Relaxed structures: Zr2V3Cr

In Zr2V3Cr, one Zr atom in 8 was replaced by Na, Hf or Ta. All runs used one cell of 24 atoms, in which the atoms and the lattice relaxed.

Zr2V3Cr (R-3m), relaxed in r2SCAN+SOC:
{"group": "R-3m", "cell": {"a": 5.348, "c": 11.694}, "sites": [["Cr", "3a", 0, 0, 0], ["V", "9d", 0, 0.5, 0.5], ["Zr", "6c", 0, 0, 0.3731]]}

Zr2V3Cr (R-3m), relaxed in HSE06:
{"group": "R-3m", "cell": {"a": 5.373, "c": 11.432}, "sites": [["Cr", "3a", 0, 0, 0], ["V", "9d", 0, 0.5, 0.5], ["Zr", "6c", 0, 0, 0.3729]]}

Zr2V3Cr (R-3m), relaxed in HSE12s:
{"group": "R-3m", "cell": {"a": 5.402, "c": 11.323}, "sites": [["Cr", "3a", 0, 0, 0], ["V", "9d", 0, 0.5, 0.5], ["Zr", "6c", 0, 0, 0.3728]]}

Na substituting for Zr in Zr2V3Cr (R-3m), 1 in 8, relaxed in r2SCAN:
{"group": "R3m", "cell": {"a": 10.605, "c": 12.082}, "sites": [["Cr", "3a", 0, 0, 0.9987], ["Cr", "9b", 0.1742, 0.3483, 0.3332], ["Na", "3a", 0, 0, 0.3744], ["V", "9b", 0.0843, 0.1687, 0.1547], ["V", "9b", 0.1674, 0.0837, 0.8338], ["V", "18c", 0.0004, 0.2607, 0.5055], ["Zr", "3a", 0, 0, 0.6262], ["Zr", "9b", 0.0007, 0.5004, 0.3739], ["Zr", "9b", 0.1677, 0.3353, 0.9603]]}

Na substituting for Zr in Zr2V3Cr (R-3m), 1 in 8, relaxed in PBEsol:
{"group": "R3m", "cell": {"a": 10.454, "c": 12.039}, "sites": [["Cr", "3a", 0, 0, 0.9985], ["Cr", "9b", 0.1732, 0.3464, 0.3332], ["Na", "3a", 0, 0, 0.3744], ["V", "9b", 0.0844, 0.1688, 0.1568], ["V", "9b", 0.1666, 0.0833, 0.8337], ["V", "18c", 0.0008, 0.2585, 0.5046], ["Zr", "3a", 0, 0, 0.6264], ["Zr", "9b", 0.0003, 0.5001, 0.3741], ["Zr", "9b", 0.1675, 0.335, 0.9599]]}

Na substituting for Zr in Zr2V3Cr (R-3m), 1 in 8, relaxed in r2SCAN+SOC:
{"group": "R3m", "cell": {"a": 10.615, "c": 12.057}, "sites": [["Cr", "3a", 0, 0, 0.9988], ["Cr", "9b", 0.1741, 0.3482, 0.3333], ["Na", "3a", 0, 0, 0.3743], ["V", "9b", 0.0844, 0.1687, 0.1544], ["V", "9b", 0.1676, 0.0838, 0.834], ["V", "18c", 0.0004, 0.2605, 0.5054], ["Zr", "3a", 0, 0, 0.6265], ["Zr", "9b", 0.0009, 0.5004, 0.3739], ["Zr", "9b", 0.1677, 0.3353, 0.9603]]}

Na substituting for Zr in Zr2V3Cr (R-3m), 1 in 8, relaxed in HSE06:
{"group": "R3m", "cell": {"a": 10.63, "c": 11.931}, "sites": [["Cr", "3a", 0, 0, 0.999], ["Cr", "9b", 0.173, 0.3459, 0.3337], ["Na", "3a", 0, 0, 0.3752], ["V", "9b", 0.0838, 0.1677, 0.1521], ["V", "9b", 0.1708, 0.0854, 0.8321], ["V", "18c", 0.0703, 0.4018, 0.1738], ["Zr", "3a", 0, 0, 0.6266], ["Zr", "9b", 0.0007, 0.5004, 0.3733], ["Zr", "9b", 0.1674, 0.3349, 0.9608]]}

Na substituting for Zr in Zr2V3Cr (R-3m), 1 in 8, relaxed in HSE12s:
{"group": "R3m", "cell": {"a": 10.76, "c": 11.571}, "sites": [["Cr", "3a", 0, 0, 0.0001], ["Cr", "9b", 0.1668, 0.3336, 0.3338], ["Na", "3a", 0, 0, 0.3758], ["V", "9b", 0.0847, 0.1694, 0.156], ["V", "9b", 0.1704, 0.0852, 0.831], ["V", "18c", 0.0762, 0.4057, 0.1728], ["Zr", "3a", 0, 0, 0.6296], ["Zr", "9b", 0.0004, 0.5002, 0.6263], ["Zr", "9b", 0.167, 0.334, 0.7056]]}

Hf substituting for Zr in Zr2V3Cr (R-3m), 1 in 8, relaxed in r2SCAN:
{"group": "R3m", "cell": {"a": 10.672, "c": 11.722}, "sites": [["Cr", "3a", 0, 0, 0.9996], ["Cr", "9b", 0.002, 0.501, 0.0003], ["Hf", "3a", 0, 0, 0.373], ["V", "9b", 0.0833, 0.1666, 0.1668], ["V", "9b", 0.1679, 0.084, 0.8329], ["V", "18c", 0.0856, 0.4184, 0.1666], ["Zr", "3a", 0, 0, 0.6282], ["Zr", "9b", 0.1669, 0.3337, 0.7067], ["Zr", "9b", 0.1671, 0.3343, 0.9599]]}

Hf substituting for Zr in Zr2V3Cr (R-3m), 1 in 8, relaxed in PBEsol:
{"group": "R3m", "cell": {"a": 10.454, "c": 11.854}, "sites": [["Cr", "3a", 0, 0, 0.9997], ["Cr", "9b", 0.0017, 0.5009, 0.0001], ["Hf", "3a", 0, 0, 0.3736], ["V", "9b", 0.0832, 0.1665, 0.1673], ["V", "9b", 0.1673, 0.0837, 0.833], ["V", "18c", 0.085, 0.418, 0.1664], ["Zr", "3a", 0, 0, 0.627], ["Zr", "9b", 0.1668, 0.3336, 0.7071], ["Zr", "9b", 0.1669, 0.3339, 0.9595]]}

Hf substituting for Zr in Zr2V3Cr (R-3m), 1 in 8, relaxed in r2SCAN+SOC:
{"group": "R3m", "cell": {"a": 10.676, "c": 11.705}, "sites": [["Cr", "3a", 0, 0, 0.9996], ["Cr", "9b", 0.002, 0.501, 0.0003], ["Hf", "3a", 0, 0, 0.373], ["V", "9b", 0.0833, 0.1666, 0.1668], ["V", "9b", 0.168, 0.084, 0.8328], ["V", "18c", 0.0856, 0.4185, 0.1666], ["Zr", "3a", 0, 0, 0.6283], ["Zr", "9b", 0.1669, 0.3337, 0.7067], ["Zr", "9b", 0.1672, 0.3344, 0.9599]]}

Hf substituting for Zr in Zr2V3Cr (R-3m), 1 in 8, relaxed in HSE06:
{"group": "R3m", "cell": {"a": 10.731, "c": 11.443}, "sites": [["Cr", "3a", 0, 0, 0.9995], ["Cr", "9b", 0.0018, 0.5009, 0.0004], ["Hf", "3a", 0, 0, 0.3725], ["V", "9b", 0.0834, 0.1669, 0.1656], ["V", "9b", 0.169, 0.0845, 0.833], ["V", "18c", 0.0857, 0.4185, 0.1669], ["Zr", "3a", 0, 0, 0.63], ["Zr", "9b", 0.1669, 0.3338, 0.7065], ["Zr", "9b", 0.1672, 0.3345, 0.9599]]}

Hf substituting for Zr in Zr2V3Cr (R-3m), 1 in 8, relaxed in HSE12s:
{"group": "R3m", "cell": {"a": 10.789, "c": 11.336}, "sites": [["Cr", "3a", 0, 0, 0.9995], ["Cr", "9b", 0.0012, 0.5006, 0.0003], ["Hf", "3a", 0, 0, 0.3724], ["V", "9b", 0.0835, 0.167, 0.1655], ["V", "9b", 0.169, 0.0845, 0.8332], ["V", "18c", 0.0854, 0.4182, 0.167], ["Zr", "3a", 0, 0, 0.63], ["Zr", "9b", 0.1669, 0.3338, 0.7064], ["Zr", "9b", 0.1672, 0.3345, 0.9599]]}

Ta substituting for Zr in Zr2V3Cr (R-3m), 1 in 8, relaxed in r2SCAN:
{"group": "R3m", "cell": {"a": 10.606, "c": 11.762}, "sites": [["Cr", "3a", 0, 0, 0.9994], ["Cr", "9b", 0.0037, 0.5019, 0.0001], ["Ta", "3a", 0, 0, 0.3724], ["V", "9b", 0.0827, 0.1655, 0.17], ["V", "9b", 0.169, 0.0845, 0.8324], ["V", "18c", 0.0889, 0.4211, 0.1659], ["Zr", "3a", 0, 0, 0.6268], ["Zr", "9b", 0.1669, 0.3338, 0.7067], ["Zr", "9b", 0.1677, 0.3353, 0.9597]]}

Ta substituting for Zr in Zr2V3Cr (R-3m), 1 in 8, relaxed in PBEsol:
{"group": "R3m", "cell": {"a": 10.375, "c": 11.924}, "sites": [["Cr", "3a", 0, 0, 0.9998], ["Cr", "9b", 0.0041, 0.502, 0], ["Ta", "3a", 0, 0, 0.3735], ["V", "9b", 0.0828, 0.1655, 0.1697], ["V", "9b", 0.168, 0.084, 0.8327], ["V", "18c", 0.0878, 0.4201, 0.1656], ["Zr", "3a", 0, 0, 0.6257], ["Zr", "9b", 0.1669, 0.3338, 0.7073], ["Zr", "9b", 0.1676, 0.3352, 0.9594]]}

Ta substituting for Zr in Zr2V3Cr (R-3m), 1 in 8, relaxed in r2SCAN+SOC:
{"group": "R3m", "cell": {"a": 10.61, "c": 11.743}, "sites": [["Cr", "3a", 0, 0, 0.9994], ["Cr", "9b", 0.0038, 0.5019, 0.0001], ["Ta", "3a", 0, 0, 0.3724], ["V", "9b", 0.0828, 0.1656, 0.17], ["V", "9b", 0.1692, 0.0846, 0.8322], ["V", "18c", 0.089, 0.4212, 0.1659], ["Zr", "3a", 0, 0, 0.6271], ["Zr", "9b", 0.1669, 0.3339, 0.7066], ["Zr", "9b", 0.1677, 0.3353, 0.9597]]}

Ta substituting for Zr in Zr2V3Cr (R-3m), 1 in 8, relaxed in HSE06:
{"group": "R3m", "cell": {"a": 10.664, "c": 11.481}, "sites": [["Cr", "3a", 0, 0, 0.999], ["Cr", "9b", 0.0033, 0.5016, 0], ["Ta", "3a", 0, 0, 0.371], ["V", "9b", 0.0828, 0.1657, 0.1691], ["V", "9b", 0.1705, 0.0853, 0.833], ["V", "18c", 0.0902, 0.4222, 0.1662], ["Zr", "3a", 0, 0, 0.629], ["Zr", "9b", 0, 0.5, 0.3732], ["Zr", "9b", 0.1678, 0.3355, 0.9592]]}

Ta substituting for Zr in Zr2V3Cr (R-3m), 1 in 8, relaxed in HSE12s:
{"group": "R3m", "cell": {"a": 10.725, "c": 11.353}, "sites": [["Cr", "3a", 0, 0, 0.9989], ["Cr", "9b", 0.0029, 0.5014, 0.0001], ["Ta", "3a", 0, 0, 0.3708], ["V", "9b", 0.0825, 0.165, 0.1692], ["V", "9b", 0.1706, 0.0853, 0.833], ["V", "18c", 0.09, 0.4216, 0.1664], ["Zr", "3a", 0, 0, 0.6289], ["Zr", "9b", 0.0004, 0.5002, 0.3731], ["Zr", "9b", 0.1676, 0.3353, 0.959]]}
